TiNi2Ag (Fm-3m)

This crystal was built from TiNi2Al (Fm-3m) by replacing Al by Ag.

Structure relaxed by PBEsol in the program VASP. Relaxed separately: the machine-learned potential MACE-MPA-0.

Computing times, on virtual CPUs of a shared server
Method | k-points | One run
PBEsol (VASP) | 10×10×10 | 58 s on 1 CPU
MACE-MPA-0 | n/a | under 1 s on 1 CPU
One run is the wall time to compute the 4-atom cell from scratch, at fixed geometry with those k-points, plus any analysis of its bands, orbitals and charges, which differs between methods.

A machine-learned potential finds that this structure, once disturbed, distorts and gains at least 40 meV per atom. The density of states is a broadened average over interpolated bands, and can be 20% or more from the value at the Fermi level itself. The properties listed below are for a state with no moment on Ni. The Fermi velocity is from interpolated bands, which at times puts it 10 to 20% too low.

data_TiNi2Ag
_symmetry_space_group_name_H-M 'Fm-3m'
_symmetry_Int_Tables_number 225
_cell_length_a 5.93
_cell_length_b 5.93
_cell_length_c 5.93
_cell_angle_alpha 90
_cell_angle_beta 90
_cell_angle_gamma 90
loop_
_atom_site_label
_atom_site_fract_x
_atom_site_fract_y
_atom_site_fract_z
Ag1 0 0 0
Ti1 0 0 0.5
Ni1 0.25 0.25 0.25

At 0 K, PBEsol finds it unstable against strain.

Property | PBEsol | MACE-MPA-0
Formation energy (eV/atom) | −0.161 | −0.111
Volume per atom (Å³) | 13.03 | 13.75
Density of states at E_F (states/eV per atom) | 0.94 | n/a
Highest phonon at Γ (cm⁻¹) | 236 | 200
Mean Fermi velocity (10⁵ m/s) | 3.4 | n/a

It has no band gap in PBEsol, and the states at the Fermi level are mainly Ni d and Ti d.